Relaxed structures: BaMnN3

Films of BaMnN3 with (100) faces were cut to different thicknesses. Each has the bulk's composition, and bare surfaces. Indices refer to the conventional cell of the ordered crystal (Cmcm). The in-plane lattice was held at the bulk's, and all atoms relaxed.

The (100) surface of BaMnN3 (Cmcm), 4.2 Å film, relaxed in PBEsol:
20
Lattice="12.28 0 0 0 5.583 0 0 0 16.343" pbc="T T F"
Ba 2.319 1.396 6.641
Ba 9.96 4.187 6.641
N 8.523 1.396 6.939
N 3.756 4.187 6.939
N 0 0 7.028
N 0 2.791 7.028
N 9.708 1.396 7.167
N 2.572 4.187 7.167
Mn 11.403 1.396 7.381
Mn 0.877 4.187 7.381
Mn 5.263 1.396 8.962
Mn 7.017 4.187 8.962
N 3.568 1.396 9.176
N 8.712 4.187 9.176
N 6.14 0 9.315
N 6.14 2.791 9.315
N 2.383 1.396 9.404
N 9.896 4.187 9.404
Ba 8.459 1.396 9.702
Ba 3.82 4.187 9.702

The (100) surface of BaMnN3 (Cmcm), 4.2 Å film, relaxed in r2SCAN:
20
Lattice="12.4654 0 0 0 5.6457 0 0 0 16.343" pbc="T T F"
Ba 2.357 1.411 6.643
Ba 10.109 4.234 6.643
N 8.738 1.411 6.906
N 3.727 4.234 6.906
N 0 0 7.054
N 0 2.823 7.054
N 9.916 1.411 7.16
N 2.55 4.234 7.16
Mn 11.603 1.411 7.402
Mn 0.863 4.234 7.402
Mn 5.37 1.411 8.941
Mn 7.095 4.234 8.941
N 3.683 1.411 9.183
N 8.782 4.234 9.183
N 6.233 0 9.289
N 6.233 2.823 9.289
N 2.505 1.411 9.437
N 9.96 4.234 9.437
Ba 8.589 1.411 9.7
Ba 3.876 4.234 9.7

The (100) surface of BaMnN3 (Cmcm), 6.2 Å film, spin-polarized, relaxed in PBEsol (doubtful: the cells may differ in a second way, such as a distortion that only some of them made, so their differences needn't come from the stated change):
30
Lattice="12.28 0 0 0 5.583 0 0 0 18.4263" pbc="T T F"
N 10.805 1.396 6.489
N 1.475 4.187 6.489
Ba 1.477 1.396 7.147
Ba 10.803 4.187 7.147
N 6.14 0 7.231
N 6.14 2.791 7.231
Mn 5.191 1.396 7.275
Mn 7.089 4.187 7.275
N 10.402 1.396 7.648
N 1.878 4.187 7.648
N 4.022 1.396 8.57
N 8.258 4.187 8.57
N 0 0 9.213
Ba 7.736 1.396 9.213
Mn 11.233 1.396 9.213
N 0 2.791 9.213
Mn 1.047 4.187 9.213
Ba 4.544 4.187 9.213
N 4.022 1.396 9.857
N 8.258 4.187 9.857
N 10.402 1.396 10.778
N 1.878 4.187 10.778
N 6.14 0 11.195
Mn 5.191 1.396 11.151
N 6.14 2.791 11.195
Mn 7.089 4.187 11.151
Ba 1.477 1.396 11.28
Ba 10.803 4.187 11.28
N 10.805 1.396 11.937
N 1.475 4.187 11.937

The (100) surface of BaMnN3 (Cmcm), 6.2 Å film, spin-polarized, relaxed in r2SCAN (doubtful):
30
Lattice="12.4654 0 0 0 5.6457 0 0 0 18.4263" pbc="T T F"
N 10.969 1.411 6.489
N 1.496 4.234 6.489
Ba 1.481 1.411 7.118
Ba 10.984 4.234 7.118
Mn 5.194 1.411 7.315
Mn 7.271 4.234 7.315
N 6.233 0 7.509
N 6.233 2.823 7.509
N 10.582 1.411 7.655
N 1.883 4.234 7.655
N 3.838 1.411 8.566
N 8.627 4.234 8.566
N 0 0 9.213
Ba 7.97 1.411 9.213
Mn 11.436 1.411 9.213
N 0 2.823 9.213
Mn 1.029 4.234 9.213
Ba 4.495 4.234 9.213
N 3.838 1.411 9.86
N 8.627 4.234 9.86
N 10.582 1.411 10.772
N 1.883 4.234 10.772
N 6.233 0 10.917
N 6.233 2.823 10.917
Mn 5.194 1.411 11.111
Mn 7.271 4.234 11.111
Ba 1.481 1.411 11.309
Ba 10.984 4.234 11.309
N 10.969 1.411 11.937
N 1.496 4.234 11.937

The (100) surface of BaMnN3 (Cmcm), 8.3 Å film, relaxed in PBEsol:
40
Lattice="12.28 0 0 0 5.583 0 0 0 20.5096" pbc="T T F"
N 10.874 1.396 6.853
N 1.406 4.187 6.853
N 6.14 0 6.954
Mn 5.199 1.396 7.02
N 6.14 2.791 6.954
Mn 7.081 4.187 7.02
Ba 1.408 1.396 7.58
Ba 10.872 4.187 7.58
N 10.74 1.396 8.071
N 1.54 4.187 8.071
N 4.071 1.396 8.283
N 8.209 4.187 8.283
Ba 7.857 1.396 8.87
Ba 4.423 4.187 8.87
N 3.688 1.396 9.504
N 8.592 4.187 9.504
Mn 11.26 1.396 9.702
Mn 1.02 4.187 9.702
N 0 0 9.904
N 0 2.791 9.904
N 6.14 0 10.605
N 6.14 2.791 10.605
Mn 5.12 1.396 10.808
Mn 7.16 4.187 10.808
N 9.828 1.396 11.005
N 2.452 4.187 11.005
Ba 1.717 1.396 11.639
Ba 10.563 4.187 11.639
N 10.211 1.396 12.227
N 2.069 4.187 12.227
N 4.6 1.396 12.438
N 7.68 4.187 12.438
Ba 7.548 1.396 12.93
Ba 4.732 4.187 12.93
Mn 11.339 1.396 13.49
Mn 0.941 4.187 13.49
N 0 0 13.556
N 0 2.791 13.556
N 4.734 1.396 13.657
N 7.546 4.187 13.657

The (100) surface of BaMnN3 (Cmcm), 8.3 Å film, relaxed in r2SCAN:
40
Lattice="12.4654 0 0 0 5.6457 0 0 0 20.5096" pbc="T T F"
N 6.233 0 6.938
N 11.054 1.411 6.898
N 6.233 2.823 6.938
N 1.411 4.234 6.898
Mn 5.306 1.411 7.02
Mn 7.159 4.234 7.02
Ba 1.46 1.411 7.574
Ba 11.005 4.234 7.574
N 10.925 1.411 8.115
N 1.54 4.234 8.115
N 4.162 1.411 8.266
N 8.303 4.234 8.266
Ba 8.004 1.411 8.837
Ba 4.461 4.234 8.837
N 3.762 1.411 9.492
N 8.704 4.234 9.492
Mn 11.455 1.411 9.739
Mn 1.011 4.234 9.739
N 0 0 9.939
N 0 2.823 9.939
N 6.233 0 10.571
N 6.233 2.823 10.571
Mn 5.222 1.411 10.771
Mn 7.243 4.234 10.771
N 9.994 1.411 11.018
N 2.471 4.234 11.018
Ba 1.771 1.411 11.673
Ba 10.694 4.234 11.673
N 10.395 1.411 12.243
N 2.071 4.234 12.243
N 4.693 1.411 12.394
N 7.773 4.234 12.394
Ba 7.693 1.411 12.935
Ba 4.772 4.234 12.935
Mn 11.539 1.411 13.49
Mn 0.926 4.234 13.49
N 0 0 13.571
N 4.821 1.411 13.612
N 0 2.823 13.571
N 7.644 4.234 13.612
